Relaxed structures: CdTe

Films of CdTe with (110) faces were cut to different thicknesses. Each has the bulk's composition, and bare surfaces. The in-plane lattice was held at the bulk's, and all atoms relaxed.

The (110) surface of CdTe (F-43m), 6.9 Å film, relaxed in PBEsol (GPAW):
6
Lattice="6.4698 0 0 0 4.5748 0 0 0 17.5918" pbc="T T F"
Te 4.854 0 6.317
Cd 3.501 2.287 7.017
Cd 6.168 0 8.796
Te 1.383 2.287 8.796
Cd 3.501 2.287 10.575
Te 4.854 0 11.275

The (110) surface of CdTe (F-43m), 11.5 Å film, relaxed in PBEsol (GPAW):
10
Lattice="6.4698 0 0 0 4.5748 0 0 0 22.1836" pbc="T T F"
Te 4.898 0 6.304
Cd 3.6 2.287 7.094
Cd 6.303 0 8.709
Te 1.471 2.287 8.831
Te 4.768 0 11.092
Cd 3.125 2.287 11.092
Te 1.471 2.287 13.352
Cd 6.303 0 13.475
Cd 3.6 2.287 15.089
Te 4.898 0 15.88
